Monoclinic SnPt2S2Te2Se2 from first principles

SnPt2S2Te2Se2 was modelled from HfPt2S2Se4 (C2/m; itself made from PtSe2 by substitution) by replacing Hf by Sn, then replacing 50% of the Se by Te in an ordered pattern.

Method
The geometry is from r2SCAN+D3(BJ) (our DFT code, 500 eV cutoff) under symmetry constraints. Values from the hybrid HSE06+D3(BJ) (our DFT code) follow a separate relaxation.

Computing times, on virtual CPUs of a shared AMD EPYC server
Method | k-points | One run
r2SCAN+D3(BJ) (our DFT code) | 8×8×4 | 3.1 min on 1 CPU
rMS-RPBEl (VASP) | 8×8×4 | not given
HISS+SOC (our DFT code) | 5×5×2 | 5.5 min on 8 CPUs
HSE06+D3(BJ) (our DFT code) | 8×8×4 | 1.7 min on 8 CPUs
One run is the wall time to compute the 9-atom cell from scratch, at fixed geometry with those k-points, plus any analysis of its bands, orbitals and charges, which differs between methods.

Spin-orbit coupling is left out of the properties listed below, though the crystal holds Pt and Te. The formation energy's elemental references include the S8 molecule. HSE06+D3(BJ) (our DFT code): In tests on layered crystals, this functional made a layer's own lattice about 1% too small, and put the layers about 3% too close. HSE06+D3(BJ) tends to make a metal's bands too wide and its moments too large, so a GGA is often nearer to measurement.

Structure
The crystal is monoclinic (Cm). Its primitive cell in POSCAR format:
SnPt2S2Te2Se2
1.0
6.6169 -1.9055 0.0968
6.6169 1.9055 0.0968
-1.8777 0 8.4762
S Se Te Sn Pt
2 2 2 1 2
Direct
0.4908 0.4908 0.6984
0.511 0.511 0.2912
0.8484 0.8484 0.9903
0.8016 0.8016 0.3537
0.2153 0.2153 0.64
0.1332 0.1332 0.0271
0.0019 0.0019 0.4939
0.6687 0.6687 0.8304
0.3292 0.3292 0.175

Properties
Band gap (eV): r2SCAN+D3(BJ) gives 0.22, HSE06+D3(BJ) gives 0.00
Formation energy (eV/atom): r2SCAN+D3(BJ) gives −0.461, HSE06+D3(BJ) gives −0.485
Volume per atom (Å³): r2SCAN+D3(BJ) gives 23.83, HSE06+D3(BJ) gives 21.48

The hybrid HISS+SOC in our DFT code disagrees on the band gap, giving 0.49 eV. r2SCAN+rVV10 in our DFT code has no result, as its electronic state failed the program's own checks.

Stability
At 0 K, r2SCAN+D3(BJ) finds no imaginary vibration at the zone centre. Its r2SCAN+D3(BJ) energy of mixing from SnPt2S2Se4 and SnPt2S2Te4 in the C2/m structure is +10 meV/atom.